Rh2CuAl4 (I4/mmm)

This crystal was built from Co2CuAl4 (I4/mmm; itself made from Al by substitution) by replacing Co by Rh.

Method
The DFT code relaxed the cell in r2SCAN, with the DFT code's soft PAW datasets, plane waves to 500 eV, Gaussian smearing of 0.1 eV. A copy was also relaxed with the hybrid HSE06, PBEsol and the machine-learned potential PET-OMat-S.

Computing times, on virtual CPUs of a shared AMD EPYC server
Method | k-points | One run
r2SCAN | 13×13×13 | 94 s on 1 CPU
PBEsol | 13×13×13 | 62 s on 1 CPU
r2SCAN+rVV10 | 13×13×13 | 56 s on 1 CPU
HSE06 | 11×11×11 | 45 s on 16 CPUs
PET-OMat-S | n/a | under 1 s on 1 CPU
One run is the wall time to compute the 7-atom cell from scratch, at fixed geometry with those k-points, plus any analysis of its bands, orbitals and charges, which differs between methods.

The cell's proportions changed by 55% as it relaxed. A machine-learned potential finds that this structure, once disturbed, distorts and gains at least 24 meV per atom. HSE06 tends to make a metal's bands too wide and its moments too large, so a GGA is often nearer to measurement. The density of states is a broadened average over interpolated bands, and can be 20% or more from the value at the Fermi level itself.

Properties
Property | r2SCAN | HSE06 | PBEsol | PET-OMat-S
Formation energy (eV/atom) | −0.433 | −0.532 | −0.390 | −0.410
Volume per atom (Å³) | 14.19 | 14.34 | 14.15 | 14.61
Density of states at E_F (states/eV per atom) | 0.35 | 0.29 | 0.39 | n/a
Highest phonon at Γ (cm⁻¹) | n/a | n/a | 369 | 362

It has no band gap in r2SCAN, and the states at the Fermi level are mainly Rh d and Al p. It has none in HSE06 either.

Stability
At 0 K, r2SCAN finds it unstable against strain.

Structure
Tetragonal, I4/mmm (No. 139), with a = 3.251 Å, c = 18.791 Å
Al 4e (0, 0, 0.2130), 4e (0, 0, 0.3683)
Rh 4e (0, 0, 0.0779)
Cu 2b (0, 0, 1/2)